Relaxed structures: Fe2TeO6

In Fe2TeO6, one Te atom in 4 was replaced by Se or Nb. All runs used one cell of 36 atoms, in which the atoms and the lattice relaxed.

Se substituting for Te in Fe2TeO6 (P42/mnm), 1 in 4, spin-polarized, not the ground state, relaxed in PBE:
{"group": "Immm", "cell": {"a": 6.57, "b": 6.61, "c": 17.886}, "sites": [["Fe", "4i", 0, 0, 0.0793], ["Fe", "4i", 0, 0, 0.4167], ["Fe", "4j", 0, 0.5, 0.1692], ["Fe", "4j", 0, 0.5, 0.3378], ["O", "4e", 0.2022, 0, 0], ["O", "4f", 0.1867, 0, 0.5], ["O", "8l", 0, 0.3059, 0.2528], ["O", "8l", 0, 0.3062, 0.082], ["O", "8l", 0, 0.3156, 0.4156], ["O", "8m", 0.1889, 0, 0.3384], ["O", "8m", 0.1932, 0, 0.1655], ["Se", "2b", 0, 0.5, 0.5], ["Te", "2d", 0, 0.5, 0], ["Te", "4i", 0, 0, 0.2504]]}

Se substituting for Te in Fe2TeO6 (P42/mnm), 1 in 4, spin-polarized, not the ground state, relaxed in r2SCAN (doubtful):
{"group": "Immm", "cell": {"a": 6.516, "b": 6.525, "c": 18.063}, "sites": [["Fe", "4i", 0, 0, 0.0805], ["Fe", "4i", 0, 0, 0.4194], ["Fe", "4j", 0, 0.5, 0.1688], ["Fe", "4j", 0, 0.5, 0.3355], ["O", "4e", 0.2139, 0, 0], ["O", "4f", 0.2039, 0, 0.5], ["O", "8l", 0, 0.2966, 0.2512], ["O", "8l", 0, 0.3076, 0.0801], ["O", "8l", 0, 0.3156, 0.4256], ["O", "8m", 0.1912, 0, 0.3314], ["O", "8m", 0.1923, 0, 0.1695], ["Se", "2b", 0, 0.5, 0.5], ["Te", "2d", 0, 0.5, 0], ["Te", "4i", 0, 0, 0.2501]]}

Nb substituting for Te in Fe2TeO6 (P42/mnm), 1 in 4, spin-polarized, not the ground state, relaxed in PBE:
{"group": "Immm", "cell": {"a": 6.564, "b": 6.615, "c": 17.842}, "sites": [["Fe", "4i", 0, 0, 0.0817], ["Fe", "4i", 0, 0, 0.4167], ["Fe", "4j", 0, 0.5, 0.1642], ["Fe", "4j", 0, 0.5, 0.3338], ["Nb", "2d", 0, 0.5, 0], ["O", "4g", 0, 0.1882, 0], ["O", "4h", 0, 0.1853, 0.5], ["O", "8l", 0, 0.1881, 0.3368], ["O", "8l", 0, 0.1888, 0.1614], ["O", "8m", 0.1909, 0.5, 0.4136], ["O", "8m", 0.1929, 0.5, 0.2512], ["O", "8m", 0.2055, 0.5, 0.0816], ["Te", "2b", 0, 0.5, 0.5], ["Te", "4i", 0, 0, 0.2491]]}
